Relaxed structures: ZrTiSe2Te2

One point defect at a time was put into a sheet of ZrTiSe2Te2: Se vacancy (next to 1 Ti and 2 Zr); Te vacancy (next to 2 Ti and 1 Zr); Se-on-Te antisite (next to 1 Ti and 2 Zr). The perfect cell has 36 atoms. Its lattice was held, and the atoms relaxed.

A neutral Se vacancy (next to 1 Ti and 2 Zr) in a sheet of ZrTiSe2Te2, 36-atom cell, relaxed in PBE:
35
Lattice="11.3263 6.5456 0 -11.3263 6.5456 0 0 0 16.4201" pbc="T T F"
Te -3.973 4.511 6.423
Te 3.973 4.511 6.423
Te 0 10.72 6.438
Te 0 4.394 6.519
Te -7.577 4.399 6.575
Te 7.577 4.399 6.575
Te -9.502 7.593 6.596
Te -5.684 7.624 6.6
Te -1.908 7.586 6.592
Te 1.908 7.586 6.592
Te 5.684 7.624 6.6
Te 9.502 7.593 6.596
Ti 0 12.702 8.127
Zr -2.172 3.466 8.163
Zr 2.172 3.466 8.163
Ti 0 6.478 8.391
Ti -7.617 6.563 8.387
Ti -3.874 6.613 8.414
Ti 3.874 6.613 8.414
Ti 7.617 6.563 8.387
Zr -1.895 9.711 8.512
Zr 1.895 9.711 8.512
Zr -5.579 9.862 8.518
Zr 5.579 9.862 8.518
Se -9.535 5.548 9.792
Se -1.922 5.49 9.795
Se 1.922 5.49 9.795
Se 9.535 5.548 9.792
Se -3.696 2.171 9.865
Se 3.696 2.171 9.865
Se -5.736 5.598 9.873
Se 5.736 5.598 9.873
Se -3.788 8.621 10.028
Se 0 8.553 9.97
Se 3.788 8.621 10.028

A neutral Te vacancy (next to 2 Ti and 1 Zr) in a sheet of ZrTiSe2Te2, 36-atom cell, relaxed in PBE:
35
Lattice="11.3263 6.5456 0 -11.3263 6.5456 0 0 0 16.4201" pbc="T T F"
Te -3.712 4.38 6.482
Te 0.076 4.387 6.547
Te 3.699 4.387 6.547
Te 7.488 4.38 6.482
Te -1.878 7.577 6.471
Te 5.654 7.577 6.471
Te 1.888 7.671 6.518
Te -7.528 4.518 6.555
Te -5.714 7.536 6.583
Te 9.489 7.536 6.583
Te -0.022 11.063 6.555
Ti -3.655 6.493 8.329
Ti 7.431 6.493 8.329
Ti -0.014 6.653 8.327
Ti 3.789 6.653 8.327
Zr -1.847 3.239 8.424
Zr -5.703 9.784 8.424
Zr -1.964 9.754 8.378
Zr 5.739 9.754 8.378
Zr 1.888 9.869 8.423
Zr 1.888 3.584 8.594
Ti -7.242 6.388 8.55
Ti 11.017 6.388 8.55
Se -9.439 5.668 9.676
Se 0.066 2.048 9.821
Se -1.861 5.536 9.806
Se 5.636 5.536 9.806
Se -7.617 8.594 9.821
Se -5.508 5.445 9.924
Se 9.283 5.445 9.924
Se 1.888 5.707 9.934
Se -3.787 8.614 9.882
Se 7.563 8.614 9.882
Se -0.009 8.664 9.875
Se 3.784 8.664 9.875

A neutral Se-on-Te antisite (next to 1 Ti and 2 Zr) in a sheet of ZrTiSe2Te2, 36-atom cell, relaxed in PBE:
36
Lattice="11.3263 6.5456 0 -11.3263 6.5456 0 0 0 16.4201" pbc="T T F"
Te -7.552 4.417 6.517
Te -3.759 4.408 6.512
Te 3.759 4.408 6.512
Te 7.552 4.417 6.517
Te -9.445 7.603 6.542
Te -5.657 7.587 6.542
Te 5.657 7.587 6.542
Te 9.445 7.603 6.542
Te 0 10.955 6.513
Te -1.871 7.572 6.553
Te 1.871 7.572 6.553
Se 0 4.43 6.82
Ti 0 0.018 8.363
Zr -5.654 3.271 8.431
Zr -1.857 3.298 8.424
Zr 1.857 3.298 8.424
Zr 5.654 3.271 8.431
Ti -7.547 6.538 8.366
Ti -3.763 6.548 8.371
Ti 0 6.487 8.376
Ti 3.763 6.548 8.371
Ti 7.547 6.538 8.366
Zr -1.881 9.818 8.437
Zr 1.881 9.818 8.437
Se -9.437 5.549 9.794
Se -5.666 5.549 9.795
Se 5.666 5.549 9.795
Se 9.437 5.549 9.794
Se -1.908 5.553 9.835
Se 1.908 5.553 9.835
Se 0 2.071 9.9
Se -7.565 8.641 9.875
Se -3.778 8.634 9.881
Se 0 8.621 9.883
Se 3.778 8.634 9.881
Se 7.565 8.641 9.875
